Computed properties of HfTi2VO8 (P-1)

HfTi2VO8 was derived from Ti3VO8 (C2/m; itself made from TiO2 by substitution) by replacing 33.3% of the Ti by Hf in an ordered pattern.

Method
We optimised the atoms and lattice with plane-wave PBEsol, keeping the symmetry. We then ran r2SCAN on the result. For comparison we relaxed it with the machine-learned potential PET-OMat-S.

Computing times, on virtual CPUs of a shared Intel Xeon (Granite Rapids) server
Method | k-points | One run
PBEsol | 6×6×6 | 2.3 min on 4 CPUs
r2SCAN | 6×6×6 | 1.8 min on 6 CPUs
HSE06+D3(BJ)-ATM | 3×3×4 | 4.2 min on 4 CPUs
PET-OMat-S | n/a | under 1 s on 1 CPU
One run is the wall time to compute the 12-atom cell from scratch, at fixed geometry with those k-points, plus any analysis of its bands, orbitals and charges, which differs between methods.

Bulk HfTi2VO8 was computed with parallel spins. At its relaxed geometry under PBEsol, the lower of two antiparallel starts ends about 20 meV per magnetic atom higher, and no other order was tried.

Structure
Triclinic, P-1 (No. 2), with a = 4.635 Å, b = 5.503 Å, c = 5.506 Å, α = 66.0°, β = 89.5°, γ = 89.5°
O 2i (0.294, 0.366, 0.338), 2i (0.178, 0.844, 0.350), 2i (0.697, 0.163, 0.135), 2i (0.199, 0.348, 0.839)
Hf 1f (1/2, 0, 1/2)
Ti 1a (0, 0, 0), 1e (1/2, 1/2, 0)
V 1g (0, 1/2, 1/2)

Properties
Property | Method and value
Band gap (eV) | PBEsol gives 0.00, r2SCAN gives 0.32
Formation energy (eV/atom) | PBEsol gives −2.989
Spin moment per atom (μB) | PBEsol gives 0.08, r2SCAN gives 0.08
Volume per atom (Å³) | PBEsol gives 10.69, PET-OMat-S gives 11.11
Bulk modulus (GPa) | PET-OMat-S gives 207

It has no band gap in PBEsol, and the states at the Fermi level are mainly V d.

Stability
At 0 K, PET-OMat-S finds it unstable, with imaginary vibration at the zone centre (down to 176i cm⁻¹). Its PBEsol energy of mixing from Ti3VO8 and Hf3VO8 in the C2/m structure is +14 meV/atom.